Tetragonal InLiO from first principles

InLiO was modelled from InCuO (P4222; itself made from Cu2O by substitution) by replacing Cu by Li.

We optimised the atoms and lattice with plane-wave r2SCAN in VASP, keeping the symmetry. For comparison we relaxed it with PBE (VASP) and the machine-learned potential MACE-MPA-0.

Computing times, on virtual CPUs of a shared server
Method | k-points | One run
r2SCAN (VASP) | 4×4×7 | 3.7 min on 4 CPUs
PBE (VASP) | 4×4×7 | 2.5 min on 1 CPU
MACE-MPA-0 | n/a | under 1 s on 1 CPU
One run is the wall time to compute the 12-atom cell from scratch, at fixed geometry with those k-points, plus any analysis of its bands, orbitals and charges, which differs between methods.

A machine-learned potential finds that this structure, once disturbed, distorts and gains at least 166 meV per atom. The density of states is a broadened average over interpolated bands, and can be 20% or more from the value at the Fermi level itself.

Method | Formation energy (eV/atom) | Volume per atom (Å³) | Density of states within 0.4 eV of E_F (states/eV per atom)
r2SCAN | −1.102 | 16.57 | 0.29
PBE | −1.004 | 17.30 | 0.30
MACE-MPA-0 | −1.049 | 17.05 | n/a

It has no band gap in r2SCAN, and the states at the Fermi level are mainly O p, In p and In s.

At 0 K, MACE-MPA-0 finds it unstable, with imaginary vibration at the zone centre (down to 213i cm⁻¹).

Tetragonal, P4222 (No. 93), with a = 6.361 Å, c = 4.915 Å
O 4o (0.207, 0.207, 3/4)
Li 4l (0, 0.220, 0)
In 4k (1/2, 0.257, 0)